Relaxed structures: Zr5Si3

The amount of Pb in Zr5Si3 was varied, by putting it in place of one Si atom in cells of 48, 32 and 16 atoms. In each cell the atoms and the lattice relaxed.

Zr5Si3 (P63/mcm), relaxed in HSE12s+SOC:
{"group": "P6_3/mcm", "cell": {"a": 7.963, "c": 5.559}, "sites": [["Si", "6g", 0, 0.3893, 0.75], ["Zr", "4d", "1/3", "2/3", 0], ["Zr", "6g", 0, 0.2544, 0.25]]}

Pb substituting for Si in Zr5Si3 (P63/mcm), 5.56% Pb, relaxed in r2SCAN:
48
Lattice="4.0084 6.9728 -5.5883 4.0084 -6.9728 -5.5883 -8.0166 0 -5.5881" pbc="T T T"
Zr 1.909 0 -15.374
Zr -2.978 -5.18 -12.583
Si -1.561 -2.695 -12.6
Zr 1.025 -1.778 -12.573
Zr -2.043 0 -12.582
Si 3.121 0 -12.59
Zr 1.025 1.778 -12.573
Si -1.561 2.695 -12.6
Zr -2.978 5.18 -12.583
Zr 6.014 0 -12.467
Zr -0.036 -4.57 -11.2
Zr -4.004 -2.322 -11.18
Zr 4.018 -2.314 -11.169
Zr -4.004 2.322 -11.18
Zr 4.018 2.314 -11.169
Zr -0.036 4.57 -11.2
Si -2.462 -4.258 -9.778
Si 1.555 -2.692 -9.783
Zr -1.023 -1.765 -9.785
Si -3.119 0 -9.806
Zr 2.044 0 -9.777
Si 4.91 0 -9.756
Zr -1.023 1.765 -9.785
Si 1.555 2.692 -9.783
Si -2.462 4.258 -9.778
Zr -0.031 -4.568 -8.357
Zr -3.998 -2.318 -8.387
Zr 4.008 -2.317 -8.382
Zr -3.998 2.318 -8.387
Zr 4.008 2.317 -8.382
Zr -0.031 4.568 -8.357
Zr -2.017 0 -7.088
Si 2.453 -4.263 -6.984
Si -1.564 -2.696 -6.961
Zr 1.027 -1.777 -6.978
Si -4.903 0 -6.978
Si 3.114 0 -6.978
Zr 1.027 1.777 -6.978
Si -1.564 2.696 -6.961
Si 2.453 4.263 -6.984
Zr 2.985 -5.187 -4.193
Si 1.586 -2.718 -4.188
Zr -0.96 -1.873 -4.182
Pb -3.128 0 -4.189
Zr 2.039 0 -4.187
Zr -0.96 1.873 -4.182
Si 1.586 2.718 -4.188
Zr 2.985 5.187 -4.193

Pb substituting for Si in Zr5Si3 (P63/mcm), 5.56% Pb, relaxed in PBEsol:
48
Lattice="3.9757 6.9172 -5.5264 3.9757 -6.9172 -5.5264 -7.9516 0 -5.5265" pbc="T T T"
Zr 1.883 0 -15.204
Si -1.552 -2.68 -12.463
Si -1.552 2.68 -12.463
Zr -2.958 -5.146 -12.442
Zr 1.013 -1.757 -12.435
Zr -2.016 0 -12.443
Si 3.104 0 -12.449
Zr 1.013 1.757 -12.435
Zr -2.958 5.146 -12.442
Zr 5.974 0 -12.331
Zr -0.037 -4.534 -11.076
Zr -3.971 -2.303 -11.057
Zr -3.971 2.303 -11.057
Zr -0.037 4.534 -11.076
Zr 3.985 -2.295 -11.045
Zr 3.985 2.295 -11.045
Si -2.439 -4.217 -9.67
Si 1.546 -2.679 -9.675
Zr -1.012 -1.745 -9.677
Si -3.102 0 -9.7
Zr 2.018 0 -9.669
Zr -1.012 1.745 -9.677
Si 1.546 2.679 -9.675
Si -2.439 4.217 -9.67
Si 4.862 0 -9.647
Zr -0.031 -4.532 -8.264
Zr -3.965 -2.298 -8.295
Zr 3.974 -2.299 -8.29
Zr -3.965 2.298 -8.295
Zr 3.974 2.299 -8.29
Zr -0.031 4.532 -8.264
Zr -1.991 0 -7.008
Si 2.429 -4.222 -6.906
Si -1.555 -2.681 -6.881
Zr 1.015 -1.756 -6.901
Si -4.854 0 -6.9
Si 3.097 0 -6.901
Zr 1.015 1.756 -6.901
Si -1.555 2.681 -6.881
Si 2.429 4.222 -6.906
Zr 2.965 -5.152 -4.147
Si 1.578 -2.703 -4.141
Zr -0.949 -1.849 -4.135
Pb -3.112 0 -4.143
Zr 2.012 0 -4.141
Zr -0.949 1.849 -4.135
Si 1.578 2.703 -4.141
Zr 2.965 5.152 -4.147

Pb substituting for Si in Zr5Si3 (P63/mcm), 5.56% Pb, relaxed in HSE06:
48
Lattice="3.9945 6.9462 -5.5686 3.9945 -6.9462 -5.5686 -7.9887 0 -5.5684" pbc="T T T"
Zr 1.906 0 -15.318
Si -1.557 -2.689 -12.555
Si -1.557 2.689 -12.555
Zr -2.968 -5.162 -12.539
Zr 1.021 -1.771 -12.528
Zr -2.035 0 -12.538
Si 3.114 0 -12.544
Zr 1.021 1.771 -12.528
Zr -2.968 5.162 -12.539
Zr 5.992 0 -12.427
Zr -0.035 -4.555 -11.159
Zr -0.035 4.555 -11.159
Zr -3.99 -2.313 -11.141
Zr 4.004 -2.306 -11.13
Zr -3.99 2.313 -11.141
Zr 4.004 2.306 -11.13
Zr -1.019 -1.759 -9.75
Si -3.11 0 -9.771
Zr -1.019 1.759 -9.75
Si -2.451 -4.238 -9.743
Si 1.551 -2.688 -9.748
Zr 2.035 0 -9.742
Si 4.889 0 -9.722
Si 1.551 2.688 -9.748
Si -2.451 4.238 -9.743
Zr -3.985 -2.309 -8.358
Zr 3.994 -2.309 -8.353
Zr -3.985 2.309 -8.358
Zr 3.994 2.309 -8.353
Zr -0.029 -4.553 -8.328
Zr -0.029 4.553 -8.328
Zr -2.01 0 -7.059
Si 2.442 -4.243 -6.959
Zr 1.023 -1.77 -6.954
Si -4.882 0 -6.954
Si 3.107 0 -6.954
Zr 1.023 1.77 -6.954
Si 2.442 4.243 -6.959
Si -1.561 -2.69 -6.938
Si -1.561 2.69 -6.938
Zr 2.975 -5.168 -4.178
Si 1.582 -2.711 -4.174
Zr -0.957 -1.861 -4.167
Pb -3.121 0 -4.175
Zr 2.032 0 -4.173
Zr -0.957 1.861 -4.167
Si 1.582 2.711 -4.174
Zr 2.975 5.168 -4.178

Pb substituting for Si in Zr5Si3 (P63/mcm), 8.33% Pb, relaxed in r2SCAN:
{"group": "Amm2", "cell": {"a": 11.207, "b": 13.986, "c": 8.021}, "sites": [["Pb", "2b", 0.5, 0, 0.61], ["Si", "2a", 0, 0, 0.6111], ["Si", "4c", 0.2501, 0, 0.3888], ["Si", "4d", 0, 0.194, 0.1938], ["Si", "4e", 0.5, 0.1946, 0.1969], ["Si", "8f", 0.2486, 0.1933, 0.8053], ["Zr", "2a", 0, 0, 0.253], ["Zr", "2b", 0.5, 0, 0.239], ["Zr", "4c", 0.2406, 0, 0.7493], ["Zr", "4d", 0, 0.1284, 0.8719], ["Zr", "4e", 0.5, 0.1331, 0.8804], ["Zr", "8f", 0.124, 0.1666, 0.4996], ["Zr", "8f", 0.2488, 0.1281, 0.1286], ["Zr", "8f", 0.372, 0.1715, 0.4976]]}

Pb substituting for Si in Zr5Si3 (P63/mcm), 8.33% Pb, relaxed in PBEsol:
{"group": "Amm2", "cell": {"a": 11.084, "b": 13.874, "c": 7.956}, "sites": [["Pb", "2b", 0.5, 0, 0.6087], ["Si", "2a", 0, 0, 0.6099], ["Si", "4c", 0.2501, 0, 0.3901], ["Si", "4d", 0, 0.1945, 0.1943], ["Si", "4e", 0.5, 0.1952, 0.1974], ["Si", "8f", 0.2484, 0.1938, 0.8048], ["Zr", "2a", 0, 0, 0.2516], ["Zr", "2b", 0.5, 0, 0.2376], ["Zr", "4c", 0.2408, 0, 0.7507], ["Zr", "4d", 0, 0.1278, 0.8724], ["Zr", "4e", 0.5, 0.1325, 0.8809], ["Zr", "8f", 0.1239, 0.1665, 0.4996], ["Zr", "8f", 0.2489, 0.1275, 0.1281], ["Zr", "8f", 0.3719, 0.1716, 0.4976]]}

Pb substituting for Si in Zr5Si3 (P63/mcm), 8.33% Pb, relaxed in HSE06:
{"group": "Amm2", "cell": {"a": 11.172, "b": 13.929, "c": 7.994}, "sites": [["Pb", "2b", 0.5, 0, 0.6095], ["Si", "2a", 0, 0, 0.6106], ["Si", "4c", 0.2501, 0, 0.3893], ["Si", "4d", 0, 0.1943, 0.1942], ["Si", "4e", 0.5, 0.1949, 0.197], ["Si", "8f", 0.2486, 0.1936, 0.805], ["Zr", "2a", 0, 0, 0.2531], ["Zr", "2b", 0.5, 0, 0.2394], ["Zr", "4c", 0.2409, 0, 0.7491], ["Zr", "4d", 0, 0.1284, 0.872], ["Zr", "4e", 0.5, 0.1329, 0.8804], ["Zr", "8f", 0.1241, 0.1666, 0.4997], ["Zr", "8f", 0.2489, 0.128, 0.1285], ["Zr", "8f", 0.3721, 0.1715, 0.4976]]}

Pb substituting for Si in Zr5Si3 (P63/mcm), 16.7% Pb, relaxed in r2SCAN:
16
Lattice="0 0 5.632 8.0379 0 0 -4.0189 7.0693 0" pbc="T T T"
Zr 1.897 0 1.408
Pb 4.888 0 1.408
Zr -0.978 1.902 1.408
Si 1.574 2.742 1.408
Si -2.445 4.328 1.408
Zr 3.041 5.168 1.408
Zr 3.998 2.424 2.837
Zr -0.021 4.646 2.837
Si 3.128 0 4.224
Zr 6.09 0 4.224
Zr 1.045 1.825 4.224
Si 6.474 2.719 4.224
Si 2.455 4.35 4.224
Zr -2.974 5.244 4.224
Zr 3.998 2.424 5.611
Zr -0.021 4.646 5.611

Pb substituting for Si in Zr5Si3 (P63/mcm), 16.7% Pb, relaxed in PBEsol:
16
Lattice="0 0 5.5686 7.9704 0 0 -3.9852 7.0149 0" pbc="T T T"
Zr 1.869 0 1.392
Pb 4.837 0 1.392
Zr -0.967 1.88 1.392
Si 1.564 2.728 1.392
Si -2.421 4.287 1.392
Zr 3.018 5.135 1.392
Zr 3.965 2.404 2.805
Zr -0.02 4.611 2.805
Si 3.113 0 4.176
Zr 6.052 0 4.176
Zr 1.033 1.805 4.176
Si 6.416 2.705 4.176
Si 2.431 4.31 4.176
Zr -2.952 5.21 4.176
Zr 3.965 2.404 5.548
Zr -0.02 4.611 5.548

Pb substituting for Si in Zr5Si3 (P63/mcm), 16.7% Pb, relaxed in HSE06:
16
Lattice="0 0 5.6142 8.0138 0 0 -4.0069 7.0368 0" pbc="T T T"
Zr 1.897 0 1.404
Pb 4.872 0 1.404
Zr -0.973 1.889 1.404
Si 1.572 2.735 1.404
Si -2.435 4.302 1.404
Zr 3.034 5.148 1.404
Zr 3.987 2.412 2.827
Zr -0.02 4.625 2.827
Si 3.121 0 4.211
Zr 6.066 0 4.211
Zr 1.04 1.815 4.211
Si 6.452 2.712 4.211
Si 2.445 4.324 4.211
Zr -2.967 5.221 4.211
Zr 3.987 2.412 5.594
Zr -0.02 4.625 5.594

Pb substituting for Si in Zr5Si3 (P63/mcm), 16.7% Pb, relaxed in HSE12s+SOC:
16
Lattice="0 0 5.6163 8.0101 0 0 -4.0051 7.0308 0" pbc="T T T"
Zr 1.898 0 1.404
Pb 4.871 0 1.404
Zr -0.971 1.884 1.404
Si 1.572 2.734 1.404
Si -2.433 4.297 1.404
Zr 3.034 5.147 1.404
Zr 3.985 2.408 2.828
Zr -0.02 4.623 2.828
Si 3.118 0 4.212
Zr 6.059 0 4.212
Zr 1.038 1.812 4.212
Si 6.448 2.711 4.212
Si 2.443 4.32 4.212
Zr -2.967 5.219 4.212
Zr 3.985 2.408 5.596
Zr -0.02 4.623 5.596
